CdHg2Zn2Te5 (C2)

The starting structure is that of HgTe (F-43m), with 2/5 of the Hg replaced by Zn and 1/5 of the Hg replaced by Cd in one ordered arrangement.

HSE06: hybrid DFT (our DFT code), gave the structure
r2SCAN: meta-GGA DFT (our DFT code), relaxed for itself
PET-OMAD-S: machine-learned potential, relaxed for itself

Computing times, on virtual CPUs of a shared AMD EPYC server
Method | k-points | One run
HSE06 (our DFT code) | 4×4×3 | 3 min on 4 CPUs
r2SCAN (our DFT code) | 5×5×4 | 2.2 min on 2 CPUs
r2SCAN+D4 (our DFT code) | 5×5×4 | 1.9 min on 1 CPU
PET-OMAD-S | n/a | under 1 s on 1 CPU
One run is the wall time to compute the 10-atom cell from scratch, at fixed geometry with those k-points, plus any analysis of its bands, orbitals and charges, which differs between methods. Semilocal runs correct the energies, forces and stresses of HSE06 (our DFT code) for a coarse k-mesh, and a single run's time leaves them out.

Spin-orbit coupling is left out of the properties listed below, though the crystal holds Hg and Te.

The crystal is monoclinic (C2). Its primitive cell in extended XYZ format, in Å:
10
Lattice="0.0169 -3.1986 -7.1195 0.0169 3.1986 -7.1195 7.1457 0 7.1025" pbc="T T T"
Zn 4.281 1.912 -5.723
Zn 2.899 1.912 -1.414
Cd 0.017 1.915 -7.119
Te 0.811 0.413 -2.115
Te 6.369 0.413 -5.021
Te 4.901 0.32 -0.645
Te 3.59 -3.052 -3.568
Te 2.279 0.32 -6.491
Hg 5.681 -1.277 -2.86
Hg 1.499 -1.277 -4.277

Property | Method and value
Band gap (eV) | HSE06 gives 1.05, r2SCAN gives 0.66
Formation energy (eV/atom) | HSE06 gives −0.475, r2SCAN gives −0.413, PET-OMAD-S gives −0.286
Volume per atom (Å³) | HSE06 gives 32.62, r2SCAN gives 32.44, PET-OMAD-S gives 31.69
Bulk modulus (GPa) | PET-OMAD-S gives 43

In HSE06 the gap is direct. vdW-DF3-opt2 typically makes a semiconductor's gap 1.2 eV too narrow. VdW-DF3-opt2 in the program Quantum ESPRESSO disagrees on the band gap, giving 0.09 eV. PBEsol in our DFT code disagrees on the band gap, giving 0.23 eV.

At 0 K, PBEsol in our DFT code finds no imaginary vibration at the zone centre.